Relaxed structures from a DFT study of S on O's site in Y3Al5O12 (Ia-3d)

They can include metastable forms and reference structures, such as a clean host or a free molecule. Learned potentials proposed many of the starting structures, and made any amorphous part.

A periodic cell (Al40O95SY24), relaxed in r2SCAN:
160
Lattice="0 0 -12.0104 0 12.0104 0 12.0104 0 0" pbc="T T T"
Y 3.048 1.509 -11.982
Al 3.006 4.508 -12.008
Al 0.007 5.995 -12.006
Al 6.01 6.002 -12.003
Y 3.008 7.501 -11.994
Al 9.012 7.497 -12.007
Al 3.033 10.495 -11.971
Y 8.995 10.493 -11.988
Al 6.015 11.997 -12.002
Al 12.004 11.994 -11.965
O 5.409 1.784 -11.64
O 6.611 4.218 -11.637
O 0.608 7.782 -11.633
O 11.379 10.209 -11.591
O 7.789 0.365 -11.399
O 4.221 5.637 -11.4
O 10.228 6.365 -11.406
O 1.81 11.637 -11.393
O 9.609 2.631 -10.805
O 2.403 3.374 -10.796
O 8.402 8.619 -10.789
O 3.629 9.355 -10.773
Y 0.006 3.002 -10.529
Al 6.009 3.003 -10.507
Al -0.001 8.987 -10.497
Y 6.007 8.994 -10.496
O 11.639 0.619 -10.236
O 0.374 5.396 -10.222
O 6.374 6.605 -10.218
O 5.639 11.399 -10.213
O 3.381 1.211 -9.61
O 8.632 4.785 -9.621
O 2.638 7.21 -9.61
O 9.351 10.785 -9.627
O 7.216 2.393 -9.375
O 4.79 3.607 -9.381
O 10.789 8.384 -9.375
O 1.228 9.589 -9.381
Al 10.484 -0.001 -9.061
Al 3.002 3.002 -9.005
Al 9.004 2.999 -9.018
Al 1.505 5.998 -9.008
Y 4.507 6 -9.003
Al 7.503 5.996 -9.006
Y 10.503 5.995 -9.017
Al 3.013 8.992 -8.996
Al 9.001 8.992 -9.006
Y 1.518 11.995 -9.039
Al 4.504 12.001 -9
Y 7.494 12.006 -9.001
O 1.213 2.412 -8.66
O 10.79 3.622 -8.669
O 4.796 8.384 -8.628
O 7.216 9.602 -8.632
O 9.368 1.208 -8.429
O 2.637 4.79 -8.399
O 8.636 7.206 -8.4
O 3.383 10.775 -8.41
O 11.621 11.359 -7.888
O 5.626 0.605 -7.787
O 6.375 5.392 -7.789
O 0.369 6.619 -7.801
Y 5.994 2.996 -7.506
Al 12.006 3.021 -7.537
Y 0.008 8.972 -7.521
Al 6.002 9.002 -7.498
O 3.607 2.631 -7.233
O 8.401 3.366 -7.23
O 2.409 8.628 -7.217
O 9.601 9.363 -7.232
O 1.8 0.363 -6.748
O 10.221 5.637 -6.608
O 4.228 6.377 -6.605
O 7.772 11.641 -6.624
O 11.354 1.807 -6.449
O 0.592 4.248 -6.403
O 6.614 7.791 -6.368
O 5.391 10.218 -6.37
Al 11.944 11.966 -6.206
Al 2.976 1.498 -6.02
Y 9.008 1.493 -6.009
Y 3.016 4.503 -6.006
Al 8.986 4.512 -6.024
Al 0.005 6.042 -6.02
Al 6.005 6.006 -6.002
Al 3.014 7.505 -5.997
Y 9.006 7.51 -6.004
Y 2.982 10.512 -5.999
Al 8.984 10.501 -6.032
Al 5.991 12.008 -6.011
O 0.608 10.205 -5.701
O 6.598 1.784 -5.634
O 5.404 4.219 -5.634
O 11.404 7.806 -5.636
O 10.213 11.63 -5.488
O 4.19 0.358 -5.399
O 7.788 5.642 -5.4
O 1.788 6.38 -5.4
O 2.498 2.688 -4.804
O 9.584 3.393 -4.792
O 3.612 8.635 -4.781
O 8.4 9.384 -4.793
Al 5.999 3.002 -4.503
Y 11.89 3.201 -4.528
Al 0.005 9.035 -4.509
Y 6.009 9.004 -4.497
S 0.56 0.737 -4.22
O 11.633 5.467 -4.218
O 5.637 6.614 -4.21
O 6.383 11.406 -4.228
O 8.644 1.206 -3.607
O 3.377 4.808 -3.589
O 9.377 7.235 -3.611
O 2.714 10.742 -3.506
O 4.801 2.393 -3.359
O 7.216 3.608 -3.371
O 1.215 8.42 -3.364
O 10.797 9.63 -3.367
Y 4.553 0.003 -3.005
Al 3.009 3.007 -3.004
Al 8.986 3.01 -2.99
Y 1.513 6.018 -2.996
Al 4.512 6.009 -2.99
Y 7.505 6.012 -3.001
Al 10.501 6.035 -2.985
Al 3.038 8.984 -2.977
Al 9.011 9.009 -3.007
Al 7.509 12.005 -3.009
Y 10.474 12.009 -2.901
O 1.207 3.616 -2.659
Al 1.668 11.859 -2.664
O 10.739 2.45 -2.602
O 7.239 8.39 -2.629
O 4.83 9.585 -2.62
O 9.37 4.81 -2.397
O 3.378 7.22 -2.38
O 8.622 10.783 -2.388
O 2.739 1.186 -2.259
O 6.389 0.592 -1.783
O 5.645 5.402 -1.781
O 11.646 6.611 -1.777
O 0.36 11.314 -1.661
Al 0.004 2.993 -1.517
Y 6.001 3.008 -1.499
Al 6.035 8.992 -1.487
Y 11.998 8.984 -1.48
O 8.377 2.633 -1.21
O 3.615 3.389 -1.212
O 9.619 8.633 -1.21
O 2.413 9.377 -1.184
O 10.21 0.361 -0.591
O 1.792 5.639 -0.604
O 7.796 6.37 -0.6
O 4.247 11.611 -0.577
O 0.603 1.769 -0.389
O 11.42 4.215 -0.375
O 5.411 7.785 -0.361
O 6.631 10.208 -0.352
Al 8.991 1.502 0.001
Y 9.01 4.5 -0.003

A periodic cell (Al40O95SY24, charge +2), relaxed in r2SCAN:
160
Lattice="0 0 -12.0104 0 12.0104 0 12.0104 0 0" pbc="T T T"
Al 11.995 0.002 -11.99
Al 8.998 1.5 -12.003
Al 2.995 4.517 -11.955
Y 9.008 4.502 -12.001
Al 0.005 5.99 -12.001
Al 6.007 5.998 -12.004
Y 3.008 7.498 -11.998
Al 9.008 7.495 -12.008
Al 3.052 10.483 -11.979
Y 9.003 10.489 -11.984
Al 6.029 11.987 -11.997
Y 3.08 1.495 -11.915
O 5.411 1.772 -11.625
O 6.604 4.211 -11.631
O 0.612 7.779 -11.637
O 11.415 10.22 -11.632
O 7.798 0.362 -11.397
O 4.219 5.641 -11.375
O 10.228 6.363 -11.407
O 1.812 11.633 -11.444
O 9.621 2.629 -10.797
O 2.397 3.366 -10.765
O 8.412 8.62 -10.785
O 3.634 9.347 -10.778
Y 0.005 3 -10.518
Al 6.009 2.996 -10.493
Al 0.01 8.996 -10.509
Y 6.024 8.986 -10.498
O 11.648 0.614 -10.247
O 0.38 5.391 -10.222
O 6.385 6.604 -10.219
O 5.652 11.39 -10.213
O 3.382 1.2 -9.565
O 8.642 4.79 -9.611
O 2.642 7.21 -9.61
O 9.367 10.792 -9.635
O 7.228 2.394 -9.37
O 4.784 3.582 -9.353
O 10.803 8.4 -9.376
O 1.236 9.6 -9.387
Al 10.49 0.011 -9.066
Y 1.518 11.955 -9.08
Al 2.991 3.009 -8.992
Al 9.016 3.004 -9.016
Al 1.508 6.003 -9.008
Y 4.519 6.004 -9.012
Al 7.513 6.007 -9
Y 10.509 6.003 -9.018
Al 3.025 8.983 -9.002
Al 9.015 9.004 -9
Al 4.524 11.981 -8.994
Y 7.51 12.005 -9.005
O 1.224 2.401 -8.634
O 10.805 3.624 -8.643
O 4.806 8.375 -8.621
O 7.235 9.609 -8.627
O 9.384 1.217 -8.411
O 2.637 4.792 -8.382
O 8.649 7.217 -8.384
O 3.402 10.756 -8.408
O 11.616 11.374 -7.881
O 5.638 0.601 -7.776
O 6.381 5.397 -7.783
O 0.374 6.615 -7.796
Al 0.02 3.031 -7.517
Y 6.027 3.007 -7.503
Y 0.006 8.99 -7.526
Al 6.022 8.997 -7.5
O 8.396 3.37 -7.228
O 2.397 8.625 -7.214
O 9.637 9.394 -7.214
O 3.58 2.669 -7.15
O 1.807 0.293 -6.8
O 10.232 5.63 -6.587
O 4.207 6.361 -6.605
O 7.831 11.653 -6.59
O 11.387 1.824 -6.396
O 0.637 4.24 -6.357
O 6.614 7.785 -6.36
O 5.421 10.214 -6.369
Al 3.034 1.367 -6.165
Al 11.986 11.987 -6.228
Y 8.999 1.514 -6.018
Al 8.964 4.531 -6.033
Y 3.026 4.562 -6.03
Al 6.01 6.007 -5.999
Al 0.011 6.064 -6.024
Al 3.007 7.506 -5.996
Y 9.011 7.525 -6.003
Y 3.023 10.458 -6.012
Al 9.057 10.526 -5.989
Al 6.027 11.994 -6.008
O 6.598 1.784 -5.624
O 5.384 4.219 -5.635
O 11.424 7.824 -5.641
O 0.606 10.266 -5.645
O 4.213 0.326 -5.417
O 7.78 5.651 -5.393
O 1.792 6.381 -5.386
O 10.306 11.679 -5.381
O 2.091 2.123 -4.764
O 9.527 3.406 -4.785
O 3.619 8.628 -4.786
O 8.429 9.402 -4.784
Al 5.974 2.999 -4.501
Y 11.731 3.293 -4.519
Al 0.014 9.039 -4.502
Y 6.022 8.995 -4.497
S 0.938 0.973 -4.292
O 11.617 5.492 -4.211
O 5.613 6.586 -4.213
O 6.395 11.4 -4.219
O 8.641 1.21 -3.611
O 3.332 4.705 -3.634
O 9.37 7.237 -3.61
O 2.726 10.744 -3.508
O 4.72 2.404 -3.396
O 7.184 3.588 -3.357
O 1.222 8.412 -3.366
O 10.802 9.637 -3.368
Al 7.514 0.001 -3.003
Al 8.953 3 -2.974
Al 4.488 5.949 -3.013
Y 1.493 6.019 -2.986
Y 7.489 6.009 -2.995
Al 10.483 6.048 -2.968
Al 3.045 8.966 -2.984
Al 9.015 9.004 -3.003
Y 4.585 11.986 -3.002
Y 10.448 11.997 -2.938
Al 3.021 3.005 -2.817
O 1.207 3.567 -2.682
O 10.746 2.4 -2.636
O 7.244 8.396 -2.635
O 4.827 9.571 -2.623
Al 1.75 11.84 -2.588
O 9.372 4.794 -2.408
O 3.365 7.176 -2.408
O 8.654 10.808 -2.39
O 2.773 1.193 -2.201
O 6.391 0.608 -1.786
O 5.62 5.375 -1.786
O 11.646 6.614 -1.774
O 0.319 11.37 -1.777
Y 6.009 3.006 -1.476
Al 12.003 2.971 -1.517
Al 6.035 8.982 -1.488
Y 11.996 8.968 -1.487
O 8.382 2.631 -1.204
O 9.62 8.631 -1.214
O 2.411 9.388 -1.204
O 3.629 3.397 -1.144
O 10.214 0.367 -0.61
O 1.79 5.623 -0.606
O 7.792 6.365 -0.609
O 4.262 11.601 -0.581
O 0.609 1.763 -0.392
O 11.418 4.203 -0.387
O 5.405 7.776 -0.365
O 6.642 10.204 -0.363

A periodic cell (Al40O95SY24, charge +4), relaxed in r2SCAN:
160
Lattice="0 0 -12.0104 0 12.0104 0 12.0104 0 0" pbc="T T T"
Al 11.984 0.029 -11.98
Al 6.199 0.055 -11.971
Al 9.059 1.524 -12
Al 2.968 4.528 -11.962
Y 9.002 4.511 -11.993
Al 5.996 6.003 -12.007
Al 12.001 5.993 -11.999
Y 3.005 7.494 -12.006
Al 8.981 7.493 -12.004
Y 9.042 10.49 -11.977
Al 2.962 10.502 -11.874
Y 3.009 1.545 -11.782
O 5.387 1.735 -11.641
O 6.58 4.196 -11.642
O 0.62 7.789 -11.649
O 11.409 10.227 -11.647
O 7.867 0.384 -11.38
O 4.199 5.65 -11.402
O 10.214 6.372 -11.409
O 1.766 11.648 -11.303
O 9.633 2.649 -10.778
O 8.38 8.64 -10.801
O 3.644 9.359 -10.799
O 2.372 3.417 -10.737
Al 6 2.985 -10.494
Y 11.985 3.028 -10.478
Al 0.002 8.999 -10.514
Y 6.024 8.984 -10.504
O 5.582 11.448 -10.299
O 11.62 0.643 -10.242
O 0.357 5.402 -10.218
O 6.374 6.604 -10.226
O 3.365 1.229 -9.566
O 8.639 4.787 -9.597
O 2.636 7.224 -9.625
O 9.355 10.796 -9.641
O 7.222 2.383 -9.375
O 4.777 3.597 -9.376
O 10.788 8.409 -9.386
O 1.229 9.601 -9.394
Al 10.47 0.017 -9.073
Y 7.51 0.002 -8.982
Al 2.983 3.049 -8.976
Al 9.009 3.006 -8.991
Al 1.493 6.021 -9.015
Y 4.513 6.016 -9.014
Al 7.505 6.01 -9.001
Y 10.494 6.01 -9.003
Al 3.007 8.993 -8.991
Al 8.998 9.013 -9.003
Y 1.481 11.973 -9.032
Al 4.51 12.002 -9.006
O 1.221 2.395 -8.606
O 10.797 3.584 -8.577
O 4.79 8.399 -8.634
O 7.208 9.643 -8.64
O 9.38 1.214 -8.374
O 2.624 4.816 -8.377
O 8.632 7.235 -8.398
O 3.381 10.786 -8.418
O 11.594 11.369 -7.892
O 5.635 0.599 -7.795
O 6.372 5.398 -7.786
O 0.363 6.633 -7.798
Al 0.028 2.998 -7.461
Y 6.028 3.035 -7.506
Al 6.004 9.016 -7.504
Y 11.997 8.978 -7.532
O 3.606 2.685 -7.204
O 8.382 3.366 -7.206
O 2.376 8.645 -7.221
O 9.621 9.401 -7.218
O 1.765 0.315 -6.723
O 10.216 5.648 -6.591
O 4.202 6.363 -6.627
O 7.826 11.661 -6.589
O 6.607 7.798 -6.375
O 5.407 10.231 -6.364
O 0.615 4.252 -6.349
Al 3.042 1.4 -6.217
O 11.52 1.768 -6.232
Al 11.949 11.938 -6.246
Y 3.009 4.567 -6.052
Y 8.97 1.519 -5.978
Al 8.962 4.538 -6.022
Al 6.003 6.018 -6.004
Al 12.005 6.07 -6.027
Al 2.995 7.5 -6.038
Y 8.996 7.526 -6.004
Y 3 10.466 -6.006
Al 9.046 10.527 -5.986
Al 6.033 11.998 -6.034
O 6.573 1.789 -5.615
O 5.36 4.232 -5.624
O 11.416 7.84 -5.64
O 0.585 10.301 -5.626
O 4.209 0.358 -5.449
O 7.766 5.651 -5.387
O 1.78 6.39 -5.402
O 10.302 11.68 -5.372
O 2.217 2.356 -4.858
O 9.541 3.406 -4.777
O 3.637 8.596 -4.83
O 8.418 9.41 -4.776
Al 5.954 3.016 -4.498
Y 11.757 3.305 -4.48
Y 6.041 8.997 -4.509
Al 12.008 9.056 -4.501
O 11.606 5.505 -4.212
O 5.624 6.626 -4.212
O 6.403 11.417 -4.222
S 1.418 1.173 -4.033
O 8.647 1.208 -3.588
O 3.347 4.82 -3.627
O 9.351 7.243 -3.602
O 2.735 10.705 -3.594
O 4.666 2.433 -3.368
O 1.218 8.429 -3.368
O 10.787 9.643 -3.361
O 7.17 3.574 -3.347
Y 4.575 0.031 -3.168
Al 3.075 8.927 -3.098
Al 7.515 -0.001 -2.978
Al 8.961 2.995 -2.969
Al 4.501 6.036 -3.001
Y 7.488 6.013 -2.997
Al 10.461 6.046 -2.972
Y 1.467 6.081 -3.008
Al 8.995 9.012 -2.998
Al 3.043 3.217 -2.853
Y 10.497 11.988 -2.937
O 2.354 1.161 -2.73
O 1.228 3.639 -2.673
O 10.794 2.383 -2.633
O 7.232 8.422 -2.619
O 4.799 9.58 -2.641
O 9.364 4.783 -2.404
O 3.354 7.238 -2.377
O 8.661 10.82 -2.358
Al 2.074 11.26 -2.081
O 6.325 0.582 -1.776
O 5.592 5.376 -1.785
O 11.624 6.617 -1.776
O 0.378 11.429 -1.79
Al 0.026 2.983 -1.501
Y 6.015 3.014 -1.476
Y 11.91 8.931 -1.489
Al 6.006 9.011 -1.498
O 8.387 2.622 -1.198
O 9.602 8.632 -1.205
O 2.281 9.555 -1.229
O 3.552 3.32 -1.136
O 3.594 11.722 -1.047
O 10.248 0.383 -0.618
O 1.782 5.64 -0.621
O 7.774 6.358 -0.61
O 0.677 1.784 -0.371
O 11.418 4.202 -0.38
O 5.396 7.792 -0.372
O 6.541 10.273 -0.373

A periodic cell (Al40O95SY24, charge -1, atomic moments summing to 0.6 μB), relaxed in r2SCAN:
160
Lattice="0 0 -12.0104 0 12.0104 0 12.0104 0 0" pbc="T T T"
Y 3.047 1.511 -11.98
Al 8.992 1.505 -12.008
Al 3.006 4.51 -12.007
Al 0.006 5.998 -12.007
Al 6.008 6.005 -12.003
Y 3.003 7.504 -11.998
Al 9.011 7.498 -12.006
Al 3.034 10.498 -11.972
Y 9.005 10.496 -12.002
Al 6.017 11.998 -12.002
Al 12.005 11.997 -11.964
O 5.41 1.785 -11.638
O 6.608 4.221 -11.634
O 0.606 7.781 -11.628
O 11.383 10.215 -11.581
O 7.788 0.371 -11.402
O 4.221 5.637 -11.401
O 10.228 6.368 -11.404
O 1.811 11.637 -11.388
O 9.607 2.634 -10.803
O 2.405 3.378 -10.793
O 8.404 8.617 -10.788
O 3.628 9.359 -10.773
Y 0.005 3.005 -10.527
Al 6.008 3.005 -10.506
Al 0.001 8.989 -10.496
Y 6.011 8.997 -10.499
O 11.641 0.623 -10.235
O 0.375 5.399 -10.222
O 6.376 6.605 -10.219
O 5.638 11.402 -10.215
O 3.384 1.213 -9.607
O 8.63 4.786 -9.618
O 2.634 7.213 -9.607
O 9.358 10.784 -9.623
O 7.217 2.396 -9.378
O 4.789 3.607 -9.382
O 10.789 8.385 -9.376
O 1.231 9.587 -9.382
Al 10.487 0 -9.061
Al 3.003 3.004 -9.002
Al 9.004 2.999 -9.015
Al 1.503 5.999 -9.008
Y 4.505 6 -9.002
Al 7.503 5.998 -9.006
Y 10.503 5.996 -9.016
Al 3.015 8.993 -8.997
Al 9.002 8.995 -9.009
Y 1.519 11.996 -9.039
Al 4.505 12.002 -9
Y 7.499 12.007 -9.003
O 1.215 2.415 -8.658
O 10.788 3.623 -8.666
O 4.795 8.387 -8.626
O 7.218 9.602 -8.629
O 9.373 1.211 -8.433
O 2.633 4.79 -8.401
O 8.633 7.209 -8.402
O 3.387 10.774 -8.411
O 11.622 11.357 -7.889
O 5.625 0.605 -7.787
O 6.378 5.396 -7.787
O 0.369 6.619 -7.801
Y 5.996 2.996 -7.503
Al 12.006 3.022 -7.537
Y 0.007 8.972 -7.522
Al 6.001 9.004 -7.498
O 3.604 2.628 -7.232
O 8.403 3.37 -7.229
O 2.411 8.628 -7.219
O 9.599 9.363 -7.235
O 1.8 0.365 -6.749
O 10.22 5.637 -6.61
O 4.228 6.382 -6.603
O 7.771 11.639 -6.622
O 11.357 1.802 -6.459
O 0.588 4.25 -6.407
O 6.611 7.791 -6.371
O 5.392 10.22 -6.372
Al 11.943 11.965 -6.208
Al 5.992 0 -6.011
Al 2.974 1.498 -6.017
Y 9.018 1.493 -5.996
Y 3.012 4.503 -6.004
Al 8.986 4.514 -6.024
Al 0.003 6.041 -6.019
Al 6.003 6.007 -6.002
Al 3.013 7.508 -5.997
Y 9.005 7.51 -6.005
Y 2.983 10.513 -5.999
Al 8.983 10.5 -6.034
O 0.609 10.206 -5.704
O 6.594 1.783 -5.628
O 5.406 4.222 -5.629
O 11.404 7.806 -5.637
O 10.216 11.62 -5.497
O 4.192 0.359 -5.401
O 7.785 5.642 -5.404
O 1.785 6.386 -5.404
O 2.5 2.685 -4.799
O 9.579 3.404 -4.787
O 3.613 8.635 -4.781
O 8.397 9.384 -4.796
Al 5.999 3.003 -4.501
Y 11.891 3.192 -4.524
Al 0.005 9.035 -4.512
Y 6.01 9.004 -4.498
S 0.561 0.735 -4.223
O 11.625 5.472 -4.22
O 5.634 6.613 -4.212
O 6.383 11.408 -4.229
O 8.635 1.213 -3.604
O 3.38 4.807 -3.586
O 9.375 7.235 -3.614
O 2.715 10.742 -3.508
O 4.802 2.396 -3.357
O 7.216 3.612 -3.371
O 1.218 8.426 -3.372
O 10.792 9.622 -3.379
Y 4.553 0.004 -3.006
Al 3.009 3.009 -3.002
Al 8.988 3.011 -2.989
Y 1.508 6.021 -2.997
Al 4.511 6.011 -2.99
Y 7.504 6.013 -3.001
Al 10.498 6.036 -2.985
Al 3.035 8.985 -2.977
Al 9.01 9.01 -3.008
Al 7.508 12.007 -3.01
Y 10.479 12.004 -2.904
Al 1.671 11.863 -2.668
O 10.736 2.459 -2.59
O 1.211 3.614 -2.649
O 7.238 8.389 -2.63
O 4.829 9.587 -2.62
O 9.368 4.812 -2.394
O 3.381 7.224 -2.382
O 8.61 10.779 -2.394
O 2.739 1.19 -2.26
O 6.389 0.594 -1.782
O 5.642 5.405 -1.779
O 11.638 6.607 -1.775
O 0.375 11.32 -1.654
Al 0.004 2.995 -1.513
Y 6.003 3.011 -1.497
Al 6.034 8.994 -1.49
Y 11.99 8.995 -1.482
O 8.374 2.635 -1.209
O 3.616 3.392 -1.21
O 9.613 8.622 -1.216
O 2.418 9.383 -1.187
O 10.218 0.376 -0.583
O 1.79 5.636 -0.601
O 7.793 6.373 -0.597
O 4.247 11.614 -0.576
O 0.608 1.772 -0.385
O 11.422 4.219 -0.373
O 5.412 7.786 -0.364
O 6.626 10.212 -0.357
Y 9.01 4.502 -0.003

A periodic cell (Al40O95SY24, charge +1, atomic moments summing to 0.8 μB), relaxed in r2SCAN:
160
Lattice="0 0 -12.0104 0 12.0104 0 12.0104 0 0" pbc="T T T"
Y 3.062 1.508 -11.955
Al 8.993 1.507 -12.008
Al 2.998 4.511 -11.994
Y 9.005 4.507 -12.006
Al 0.004 5.996 -12.001
Al 6.006 6.004 -12.003
Y 3.009 7.503 -11.992
Al 9.009 7.502 -12.007
Al 3.043 10.494 -11.972
Y 8.998 10.497 -11.984
Al 6.021 11.997 -11.998
Al 11.997 12.007 -11.976
O 5.408 1.784 -11.636
O 6.607 4.22 -11.635
O 0.61 7.785 -11.631
O 11.396 10.218 -11.61
O 7.794 0.368 -11.397
O 4.218 5.638 -11.393
O 10.226 6.371 -11.406
O 1.808 11.638 -11.419
O 9.612 2.635 -10.801
O 2.401 3.373 -10.785
O 8.406 8.625 -10.786
O 3.631 9.355 -10.773
Y 0.005 3.006 -10.523
Al 6.008 3.005 -10.503
Al 0.005 8.998 -10.501
Y 6.014 8.993 -10.495
O 11.644 0.62 -10.24
O 0.375 5.397 -10.221
O 6.375 6.609 -10.217
O 5.645 11.398 -10.211
O 3.384 1.209 -9.592
O 8.633 4.795 -9.616
O 2.639 7.213 -9.607
O 9.36 10.793 -9.63
O 7.22 2.398 -9.375
O 4.788 3.603 -9.371
O 10.794 8.399 -9.375
O 1.233 9.6 -9.382
Al 10.486 0.011 -9.063
Y 1.521 11.985 -9.058
Y 7.502 0 -9.003
Al 2.999 3.007 -9
Al 9.007 3.008 -9.018
Al 1.506 6.001 -9.006
Y 4.509 6.002 -9.005
Al 7.504 6.008 -9.001
Y 10.504 6.006 -9.018
Al 3.018 8.992 -8.996
Al 9.007 9.004 -9.002
Al 4.515 11.997 -8.994
O 10.795 3.626 -8.658
O 1.217 2.407 -8.648
O 4.8 8.386 -8.621
O 7.226 9.611 -8.628
O 9.375 1.218 -8.42
O 2.634 4.79 -8.389
O 8.639 7.219 -8.393
O 3.39 10.773 -8.404
O 11.621 11.375 -7.884
O 5.639 0.605 -7.782
O 6.375 5.399 -7.785
O 0.369 6.626 -7.802
Al 0.005 3.029 -7.528
Y 6.008 3.005 -7.507
Y 0.007 8.986 -7.523
Al 6.012 9.005 -7.496
O 3.605 2.647 -7.205
O 8.399 3.375 -7.23
O 2.403 8.631 -7.214
O 9.621 9.388 -7.222
O 1.804 0.351 -6.748
O 10.222 5.644 -6.601
O 4.212 6.363 -6.603
O 7.81 11.652 -6.605
O 11.369 1.821 -6.419
O 0.601 4.255 -6.387
O 6.611 7.793 -6.362
O 5.409 10.223 -6.367
Al 11.969 11.983 -6.219
Al 3.009 1.459 -6.06
Y 9.002 1.513 -6.016
Y 3.006 4.514 -6.005
Al 8.973 4.53 -6.029
Al 6.001 6.009 -5.999
Al 0.005 6.063 -6.026
Al 3.009 7.505 -5.997
Y 9.004 7.523 -6.006
Y 3.009 10.493 -6.007
Al 9.028 10.521 -6.005
Al 6.012 12.007 -6.009
O 0.607 10.242 -5.673
O 6.605 1.788 -5.63
O 5.392 4.219 -5.633
O 11.412 7.823 -5.639
O 4.208 0.347 -5.404
O 7.781 5.654 -5.396
O 1.787 6.381 -5.396
O 10.266 11.663 -5.42
O 2.381 2.534 -4.768
O 9.556 3.409 -4.789
O 3.616 8.633 -4.785
O 8.416 9.4 -4.787
Al 5.994 3.004 -4.502
Y 11.809 3.272 -4.521
Al 0.011 9.04 -4.505
Y 6.014 9.004 -4.497
S 0.718 0.843 -4.237
O 11.621 5.493 -4.217
O 5.625 6.607 -4.211
O 6.394 11.407 -4.223
O 8.645 1.214 -3.61
O 3.356 4.766 -3.619
O 9.371 7.244 -3.61
O 2.721 10.744 -3.513
O 4.776 2.398 -3.372
O 7.203 3.609 -3.364
O 1.219 8.421 -3.363
O 10.802 9.642 -3.368
Al 7.513 0.006 -3.005
Al 2.998 2.995 -2.952
Al 8.968 3.012 -2.982
Y 1.503 6.021 -2.988
Al 4.499 5.982 -3.003
Y 7.497 6.017 -2.997
Al 10.491 6.051 -2.975
Al 3.043 8.977 -2.981
Al 9.013 9.013 -3.004
Y 4.572 12.006 -3.005
Y 10.46 12.005 -2.92
O 1.191 3.614 -2.664
O 10.739 2.427 -2.622
O 7.241 8.403 -2.63
O 4.828 9.582 -2.621
Al 1.713 11.836 -2.616
O 9.372 4.809 -2.401
O 3.372 7.202 -2.391
O 8.644 10.806 -2.388
O 2.751 1.183 -2.234
O 6.392 0.603 -1.781
O 5.632 5.394 -1.784
O 11.644 6.619 -1.773
O 0.333 11.339 -1.716
Y 5.997 3.014 -1.492
Al 12.003 2.989 -1.517
Al 6.032 8.992 -1.486
Y 11.993 8.976 -1.48
O 8.379 2.638 -1.208
O 3.606 3.392 -1.2
O 9.618 8.639 -1.211
O 2.411 9.39 -1.193
O 10.21 0.368 -0.602
O 1.788 5.638 -0.603
O 7.792 6.375 -0.603
O 4.255 11.61 -0.578
O 0.601 1.769 -0.393
O 11.413 4.213 -0.378
O 5.407 7.785 -0.359
O 6.637 10.21 -0.355
